Relaxed structures: SrAgNiAs2

The amount of P in strained SrAgNiAs2 was varied, by putting it in place of one As atom in cells of 25 and 10 atoms. In each cell the atoms and the lattice normal to the strained plane relaxed.

P substituting for As in SrAgNiAs2 (I-4m2), under +2% of biaxial strain in the (001) plane, 10% P, relaxed in PBEsol:
25
Lattice="6.5094 2.1698 5.1228 -2.1698 6.5094 5.1228 2.1698 -6.5094 5.1228" pbc="T T T"
Ag -0.089 2.157 2.521
Ni 2.17 0 2.572
Sr 2.186 -2.16 5.121
Sr 2.153 2.16 5.121
Sr -2.157 6.488 5.124
As 4.31 -4.323 6.425
As 4.355 0.051 6.405
As 0.03 4.323 6.425
P 4.34 4.34 6.391
Ni 4.325 2.37 7.591
Ag 2.259 4.352 7.644
Ni 4.353 -2.128 7.719
Ag 6.529 -0.058 7.706
Ag 2.17 0 7.684
Ni -0.014 2.128 7.719
As 2.192 -2.184 8.966
As 2.147 2.184 8.966
As 6.51 2.158 8.953
As 2.169 6.521 8.953
As 6.509 -2.17 9.089
Sr 4.327 0.021 10.247
Sr 4.34 4.34 10.257
As 6.494 2.119 11.528
Ni 6.524 -0.2 12.714
Ag 4.32 2.228 12.829

P substituting for As in SrAgNiAs2 (I-4m2), under +2% of biaxial strain in the (001) plane, 25% P, relaxed in PBEsol:
10
Lattice="-2.1698 2.1698 -5.0529 2.1698 -2.1698 -5.0529 -4.3396 -4.3396 0" pbc="T T T"
Sr 0 0 -10.084
As -2.17 -2.17 -8.821
As 0 0 -6.21
Sr -2.17 -2.17 -5.062
P 0 0 -3.777
Ni -4.308 -2.388 -2.578
Ni -0.032 -1.951 -2.578
Ag -2.237 -4.382 -2.543
Ag -2.103 0.042 -2.543
As -2.17 -2.17 -1.282
